Computed properties of Cs2SrZn2Se2S2 (C2/m)

Cs2SrZn2Se2S2 was built from Cs2SrZn2Se4 (C2/m) by replacing 50% of the Se by S in an ordered pattern.

The geometry is from r2SCAN (our DFT code, 500 eV cutoff) under symmetry constraints. Single-point runs followed with G0W0@r2SCAN (VASP). Values from PBEsol (our DFT code) follow a separate relaxation.

Computing times, on virtual CPUs of a shared AMD EPYC server
Method | k-points | One run
r2SCAN (our DFT code) | 6×3×6 | 69 s on 1 CPU
PBEsol (our DFT code) | 6×3×6 | 53 s on 1 CPU
mBJ (VASP) | 6×3×6 | not given
TASK (VASP) | 6×3×6 | not given
HSE12 (our DFT code) | 3×2×3 | 56 s on 1 CPU
HSE06 (our DFT code) | 3×2×3 | 59 s on 1 CPU
G0W0@r2SCAN (VASP) | 3×2×3 | not given
evGW0@PBEsol (VASP) | 2×1×2 | not given
One run is the wall time to compute the 9-atom cell from scratch, at fixed geometry with those k-points, plus any analysis of its bands, orbitals and charges, which differs between methods.

The G0W0@r2SCAN gap is rough, as its basis and k-mesh aren't fully converged. The formation energy's elemental references include the S8 molecule.

The crystal is monoclinic (C2/m). Its primitive cell in fractional coordinates:
a, b, c = 4.195, 8.291, 8.447 Å; α, β, γ = 108.91°, 104.38°, 90°
Zn 0.33 0.0326 0.66
Zn 0.67 0.9674 0.34
Se 0.2067 0.1555 0.4134
Se 0.7933 0.8445 0.5866
S 0.4673 0.2234 0.9345
S 0.5327 0.7766 0.0655
Sr 0 0 0
Cs 0.1244 0.5406 0.2489
Cs 0.8756 0.4594 0.7511

Property | Method and value
Band gap (eV) | r2SCAN gives 2.74, G0W0@r2SCAN gives 3.78, PBEsol gives 2.20
Formation energy (eV/atom) | r2SCAN gives −1.459, PBEsol gives −1.256
Volume per atom (Å³) | r2SCAN gives 29.80, PBEsol gives 28.56
Mean static permittivity | r2SCAN gives 9.3, PBEsol gives 10.0

In r2SCAN the gap is direct; the valence edge is mainly S p and Se p. The self-consistent evGW0@PBEsol in the program VASP gives a band gap of 3.57 eV.

At 0 K, r2SCAN finds no imaginary vibration at the zone centre. Its r2SCAN energy of mixing from Cs2SrZn2Se4 and Cs2SrZn2S4 in the C2/m structure is −7 meV/atom.